Sr2YO3 (P-3m1)

Sr2YO3 was built from Ca2YS3 (P-3m1) by replacing S by O, then replacing Ca by Sr, then rearranging the Sr and Y atoms into a pattern of space group P-3m1.

r2SCAN: meta-GGA DFT (our DFT code), gave the structure
PBEsol: plane-wave DFT (our DFT code), relaxed for itself
SevenNet-l3i5: machine-learned potential, relaxed for itself

Computing times, on virtual CPUs of a shared AMD EPYC server
Method | k-points | One run
r2SCAN (our DFT code) | 11×11×2 | 82 s on 1 CPU
r2SCAN (VASP) | 11×11×2 | not given
PBEsol (our DFT code) | 11×11×2 | 26 s on 1 CPU
SCAN+rVV10 (VASP) | 11×11×2 | not given
r2SCAN (our DFT code, second run) | 11×11×2 | 36 s on 1 CPU
HSE06 (our DFT code) | 10×10×2 | 2 min on 6 CPUs
HISS+SOC (our DFT code) | 10×10×2 | 3.6 min on 16 CPUs
SevenNet-l3i5 | n/a | under 1 s on 1 CPU
One run is the wall time to compute the 12-atom cell from scratch, at fixed geometry with those k-points, plus any analysis of its bands, orbitals and charges, which differs between methods.

The density of states is a broadened average over interpolated bands, and can be 20% or more from the value at the Fermi level itself.

The crystal is trigonal (P-3m1). Its primitive cell in extended XYZ format, in Å:
12
Lattice="3.5398 0 0 -1.7699 3.0655 -0.0001 0 0.0004 17.5153" pbc="T T T"
O 0 0 4.379
O 0 0 13.136
O 0 2.044 7.434
O 0 2.044 15.765
O 1.77 1.022 1.324
O 1.77 1.022 10.508
Sr 0 2.044 2.868
Sr 1.77 1.022 5.89
Sr 0 0 17.368
Sr 0 0 8.905
Y 0 2.044 11.83
Y 1.77 1.022 14.443

Property | r2SCAN | PBEsol | SevenNet-l3i5
Formation energy (eV/atom) | −2.975 | −2.841 | −2.716
Volume per atom (Å³) | 15.84 | 15.47 | 16.49
Bulk modulus (GPa) | n/a | 111 | 90
Density of states within 0.4 eV of E_F (states/eV per atom) | 0.19 | 0.20 | n/a
Shear modulus (GPa) | n/a | 69 | 46
Debye temperature from elasticity (K) | n/a | 465 | 387

It has no band gap in r2SCAN, and the states at the Fermi level are mainly Y d and Sr d. It has none in HSE06 or HISS+SOC either.

At 0 K, PBEsol finds no imaginary vibration at the zone centre. In r2SCAN another ordering, of space group P-3m1, lies 10 meV/atom lower.